Relaxed structures: Mo

In pure Mo, every Mo atom was replaced by Nb, In or W. Each began in the structure of Mo, and the atoms and the lattice relaxed within its symmetry.

In (Im-3m), relaxed in PBE (GPAW):
{"group": "Im-3m", "cell": {"a": 3.802}, "sites": [["In", "2a", 0, 0, 0]]}
